Relaxed structures: MgInCl3

In MgInCl3, one Cl atom in 24 was replaced by Se or Br. All runs used one cell of 40 atoms, in which the atoms and the lattice relaxed.

MgInCl3 (Pm-3m), relaxed in r2SCAN+rVV10:
{"group": "Pm-3m", "cell": {"a": 4.94}, "sites": [["Cl", "3d", 0, 0, 0.5], ["In", "1b", 0.5, 0.5, 0.5], ["Mg", "1a", 0, 0, 0]]}

Se substituting for Cl in MgInCl3 (Pm-3m), 1 in 24, relaxed in r2SCAN (doubtful: the cell's symmetry or starting geometry may have kept it from a lower structure):
{"group": "P4/mmm", "cell": {"a": 9.902, "c": 10.136}, "sites": [["Cl", "1b", 0, 0, 0.5], ["Cl", "1c", 0.5, 0.5, 0], ["Cl", "1d", 0.5, 0.5, 0.5], ["Cl", "2e", 0, 0.5, 0.5], ["Cl", "2f", 0, 0.5, 0], ["Cl", "8s", 0, 0.251, 0.2484], ["Cl", "8t", 0.25, 0.5, 0.2578], ["In", "4j", 0.2157, 0.2157, 0], ["In", "4k", 0.2678, 0.2678, 0.5], ["Mg", "2g", 0, 0, 0.2642], ["Mg", "2h", 0.5, 0.5, 0.2392], ["Mg", "4i", 0, 0.5, 0.2522], ["Se", "1a", 0, 0, 0]]}

Se substituting for Cl in MgInCl3 (Pm-3m), 1 in 24, relaxed in PBEsol (doubtful: the cell's symmetry or starting geometry may have kept it from a lower structure):
{"group": "P4/mmm", "cell": {"a": 9.826, "c": 10.04}, "sites": [["Cl", "1b", 0, 0, 0.5], ["Cl", "1c", 0.5, 0.5, 0], ["Cl", "1d", 0.5, 0.5, 0.5], ["Cl", "2e", 0, 0.5, 0.5], ["Cl", "2f", 0, 0.5, 0], ["Cl", "8s", 0, 0.251, 0.2461], ["Cl", "8t", 0.2502, 0.5, 0.2608], ["In", "4j", 0.2145, 0.2145, 0], ["In", "4k", 0.2698, 0.2698, 0.5], ["Mg", "2g", 0, 0, 0.264], ["Mg", "2h", 0.5, 0.5, 0.2398], ["Mg", "4i", 0, 0.5, 0.252], ["Se", "1a", 0, 0, 0]]}

Se substituting for Cl in MgInCl3 (Pm-3m), 1 in 24, relaxed in r2SCAN+rVV10 (doubtful: the cell's symmetry or starting geometry may have kept it from a lower structure):
{"group": "P4/mmm", "cell": {"a": 9.831, "c": 10.057}, "sites": [["Cl", "1b", 0, 0, 0.5], ["Cl", "1c", 0.5, 0.5, 0], ["Cl", "1d", 0.5, 0.5, 0.5], ["Cl", "2e", 0, 0.5, 0.5], ["Cl", "2f", 0, 0.5, 0], ["Cl", "8s", 0, 0.2511, 0.2497], ["Cl", "8t", 0.2499, 0.5, 0.2566], ["In", "4j", 0.2182, 0.2182, 0], ["In", "4k", 0.2654, 0.2654, 0.5], ["Mg", "2g", 0, 0, 0.2632], ["Mg", "2h", 0.5, 0.5, 0.2405], ["Mg", "4i", 0, 0.5, 0.252], ["Se", "1a", 0, 0, 0]]}

Br substituting for Cl in MgInCl3 (Pm-3m), 1 in 24, relaxed in r2SCAN (doubtful: the cell's symmetry or starting geometry may have kept it from a lower structure):
{"group": "P4/mmm", "cell": {"a": 9.935, "c": 10.056}, "sites": [["Br", "1a", 0, 0, 0], ["Cl", "1b", 0, 0, 0.5], ["Cl", "1c", 0.5, 0.5, 0], ["Cl", "1d", 0.5, 0.5, 0.5], ["Cl", "2e", 0, 0.5, 0.5], ["Cl", "2f", 0, 0.5, 0], ["Cl", "8s", 0, 0.2507, 0.254], ["Cl", "8t", 0.2503, 0.5, 0.2498], ["In", "4j", 0.2506, 0.2506, 0], ["In", "4k", 0.2522, 0.2522, 0.5], ["Mg", "2g", 0, 0, 0.2591], ["Mg", "2h", 0.5, 0.5, 0.2495], ["Mg", "4i", 0, 0.5, 0.2508]]}

Br substituting for Cl in MgInCl3 (Pm-3m), 1 in 24, relaxed in PBEsol (doubtful: the cell's symmetry or starting geometry may have kept it from a lower structure):
{"group": "P4/mmm", "cell": {"a": 9.839, "c": 9.958}, "sites": [["Br", "1a", 0, 0, 0], ["Cl", "1b", 0, 0, 0.5], ["Cl", "1c", 0.5, 0.5, 0], ["Cl", "1d", 0.5, 0.5, 0.5], ["Cl", "2e", 0, 0.5, 0.5], ["Cl", "2f", 0, 0.5, 0], ["Cl", "8s", 0, 0.2506, 0.2536], ["Cl", "8t", 0.2502, 0.5, 0.25], ["In", "4j", 0.25, 0.25, 0], ["In", "4k", 0.2526, 0.2526, 0.5], ["Mg", "2g", 0, 0, 0.2591], ["Mg", "2h", 0.5, 0.5, 0.2494], ["Mg", "4i", 0, 0.5, 0.2506]]}

Br substituting for Cl in MgInCl3 (Pm-3m), 1 in 24, relaxed in r2SCAN+rVV10 (doubtful: the cell's symmetry or starting geometry may have kept it from a lower structure):
{"group": "P4/mmm", "cell": {"a": 9.868, "c": 9.984}, "sites": [["Br", "1a", 0, 0, 0], ["Cl", "1b", 0, 0, 0.5], ["Cl", "1c", 0.5, 0.5, 0], ["Cl", "1d", 0.5, 0.5, 0.5], ["Cl", "2e", 0, 0.5, 0.5], ["Cl", "2f", 0, 0.5, 0], ["Cl", "8s", 0, 0.2507, 0.2538], ["Cl", "8t", 0.2502, 0.5, 0.2498], ["In", "4j", 0.2506, 0.2506, 0], ["In", "4k", 0.2522, 0.2522, 0.5], ["Mg", "2g", 0, 0, 0.259], ["Mg", "2h", 0.5, 0.5, 0.2495], ["Mg", "4i", 0, 0.5, 0.2507]]}
